Computed properties of Fe4Pt4Ni (I4/mmm)

The starting structure is a calculated one from the Alexandria database (agm006050822).

We optimised the atoms and lattice with plane-wave PBEsol, keeping the symmetry. We then ran the hybrid HSE06 on the result. For comparison we relaxed it with the machine-learned potential MACE-MPA-0 and r2SCAN.

Computing times, on virtual CPUs of a shared AMD EPYC server
Method | k-points | One run
PBEsol | 9×9×9 | 71 s on 2 CPUs
r2SCAN | 9×9×9 | 1.8 min on 1 CPU
HSE06 | 9×9×9 | 2.5 min on 16 CPUs
HISS | 9×9×9 | 1.9 min on 16 CPUs
MACE-MPA-0 | n/a | under 1 s on 1 CPU
PBEsol+DMFT (w2dynamics) | 10×10×10 | not given
One run is the wall time to compute the 9-atom cell from scratch, at fixed geometry with those k-points, plus any analysis of its bands, orbitals and charges, which differs between methods. DMFT's k-points and times are for primitive cells, which can have fewer atoms, and one run covers its bands and all the iterations of its loop.

HSE06 tends to make a metal's bands too wide and its moments too large, so a GGA is often nearer to measurement. The density of states is a broadened average over interpolated bands, and can be 20% or more from the value at the Fermi level itself. Bulk Fe4Pt4Ni was computed with parallel spins. At its relaxed geometry under PBEsol, the lower of two antiparallel starts ends within 15 meV per magnetic atom, so the true order is left open.

Property | PBEsol | HSE06 | MACE-MPA-0 | r2SCAN
Formation energy (eV/atom) | −0.113 | n/a | −0.145 | −0.231
Spin moment per atom (μB) | 1.47 | 1.76 | n/a | 1.66
Volume per atom (Å³) | 13.14 | n/a | 13.79 | 13.63
Bulk modulus (GPa) | 223 | n/a | 194 | n/a
Density of states at E_F (states/eV per atom) | 1.06 | 0.41 | n/a | 0.75
Shear modulus (GPa) | 62 | n/a | 77 | n/a
Debye temperature from elasticity (K) | 290 | n/a | 323 | n/a
Highest phonon at Γ (cm⁻¹) | 237 | n/a | 213 | 242

It has no band gap in PBEsol, and the states at the Fermi level are mainly Fe d and Pt d. It has none in HSE06 or HISS either. Dynamical mean-field theory (PBEsol+DMFT in w2dynamics; U = 6.6 eV and J = 0.82 eV on Fe d; U = 8.5 eV and J = 0.93 eV on Ni d) describes the paramagnet at 600 K. Such results depend on U and J. The paramagnet is a bad metal, in which d electrons of Fe scatter too strongly to form quasiparticles, so it has no mass enhancement. It has unscreened d moments of up to 2.5 μB.

At 0 K, PBEsol finds no imaginary vibration at the zone centre, though r2SCAN finds it unstable against strain.

The crystal is tetragonal, I4/mmm (No. 139), with a = 8.065 Å, c = 3.636 Å. Its sites are Fe 8i (0, 0.338, 0); Ni 2a (0, 0, 0); Pt 8h (0.335, 0.335, 0).